Relaxed structures: Ba2VS4

In Ba2VS4, a fraction x of the S atoms was replaced by Se. Every composition used one cell of 14 atoms with 8 of these sites, and the atoms and the lattice relaxed.

Ba2VS4 (P21/m), spin-polarized, relaxed in PBEsol (VASP):
{"group": "P2_1/m", "cell": {"a": 6.587, "b": 6.53, "c": 8.95, "beta": 109.65}, "sites": [["Ba", "2e", 0.1932, 0.75, 0.4162], ["Ba", "2e", 0.2909, 0.75, 0.9637], ["S", "2e", 0.0819, 0.25, 0.3568], ["S", "2e", 0.1466, 0.25, 0.9538], ["S", "4f", 0.4828, 0.0075, 0.7197], ["V", "2e", 0.2978, 0.25, 0.215]]}

Ba2VSeS3 (P21), spin-polarized, relaxed in PBEsol (VASP):
{"group": "P2_1", "cell": {"a": 6.479, "b": 6.612, "c": 9.145, "beta": 110.21}, "sites": [["Ba", "2a", 0.1662, 0.745, 0.4043], ["Ba", "2a", 0.2933, 0.7533, 0.969], ["S", "2a", 0.0785, 0.2479, 0.3509], ["S", "2a", 0.1549, 0.2511, 0.9613], ["S", "2a", 0.473, 0.4922, 0.7137], ["Se", "2a", 0.4564, 0.0151, 0.7077], ["V", "2a", 0.3052, 0.2454, 0.2195]]}

Ba4V2Se5S3 (P1), spin-polarized, relaxed in PBEsol (VASP):
14
Lattice="6.8308 0.0252 -0.0601 0.0246 6.6685 0.0169 -2.9394 0.0107 8.616" pbc="T T T"
Ba 4.738 1.706 0.324
Se 5.718 5.029 0.479
V 1.425 1.666 1.807
S 2.681 3.362 2.32
S 2.699 6.643 2.336
Se -0.471 1.666 3.16
Ba 0.274 4.976 3.631
Ba 3.669 1.708 4.9
Se 4.411 5.031 5.414
Se 1.13 0.11 6.203
S 1.254 3.332 6.257
V 2.518 5.006 6.772
Se -1.812 1.685 8.109
Ba -0.822 5.011 8.296

Ba2VSe3S (P21), spin-polarized, relaxed in PBEsol (VASP):
{"group": "P2_1", "cell": {"a": 6.814, "b": 6.705, "c": 9.186, "beta": 109.49}, "sites": [["Ba", "2a", 0.2094, 0.7467, 0.4201], ["Ba", "2a", 0.2903, 0.7522, 0.962], ["S", "2a", 0.4916, 0.4948, 0.7261], ["Se", "2a", 0.0846, 0.2487, 0.3644], ["Se", "2a", 0.142, 0.2513, 0.9438], ["Se", "2a", 0.4744, 0.0111, 0.7213], ["V", "2a", 0.2982, 0.2452, 0.2124]]}

Ba2VSe4 (P21/m), spin-polarized, relaxed in PBEsol (VASP):
{"group": "P2_1/m", "cell": {"a": 6.777, "b": 6.788, "c": 9.32, "beta": 109.69}, "sites": [["Ba", "2e", 0.1946, 0.75, 0.4133], ["Ba", "2e", 0.2908, 0.75, 0.964], ["Se", "2e", 0.0817, 0.25, 0.3607], ["Se", "2e", 0.146, 0.25, 0.9486], ["Se", "4f", 0.4716, 0.0107, 0.7181], ["V", "2e", 0.3, 0.25, 0.2143]]}
